Relaxed structures: LuAl3N4

The amount of Cd in LuAl3N4 was varied, by putting it in place of one Al atom (site 3 of 3) in cells of 32 and 16 atoms. In each cell the atoms and the lattice relaxed.

Cd substituting for Al (site 3 of 3) in LuAl3N4 (P3m1), 8.33% Cd, spin-polarized, relaxed in PBEsol (VASP):
{"group": "P3m1", "cell": {"a": 6.532, "c": 10.514}, "sites": [["Al", "1a", 0, 0, 0.0192], ["Al", "1c", "2/3", "1/3", 0.25], ["Al", "3d", 0.0013, 0.5006, 0.4809], ["Al", "3d", 0.1682, 0.3363, 0.2456], ["Al", "3d", 0.5009, 0.0017, 0.016], ["Cd", "1a", 0, 0, 0.4907], ["Lu", "1c", "2/3", "1/3", 0.7488], ["Lu", "3d", 0.1673, 0.3345, 0.755], ["N", "1a", 0, 0, 0.2797], ["N", "1a", 0, 0, 0.8393], ["N", "1c", "2/3", "1/3", 0.0686], ["N", "1c", "2/3", "1/3", 0.5318], ["N", "3d", 0.0008, 0.5004, 0.2992], ["N", "3d", 0.1682, 0.3364, 0.0648], ["N", "3d", 0.1864, 0.3729, 0.545], ["N", "3d", 0.5018, 0.0037, 0.8375]]}

Cd substituting for Al (site 3 of 3) in LuAl3N4 (P3m1), 16.7% Cd, spin-polarized, relaxed in PBEsol (VASP):
16
Lattice="1.6287 -2.821 0 -3.2574 0 0 0 0 -21.6945" pbc="T T T"
Al 0 -1.881 -21.657
N 0 -1.881 -19.77
Lu 0 0 -18.888
N 0 0 -16.629
Al 0 -1.881 -16.083
N 0 -1.881 -14.183
Al 0 0 -13.667
N 0 0 -11.765
Al 0 -1.881 -11.246
N 0 -1.881 -9.363
Lu 0 0 -8.448
N 0 0 -6.267
Cd 0 -1.881 -5.075
N 0 -1.881 -2.873
Al 0 0 -2.379
N 0 0 -0.47
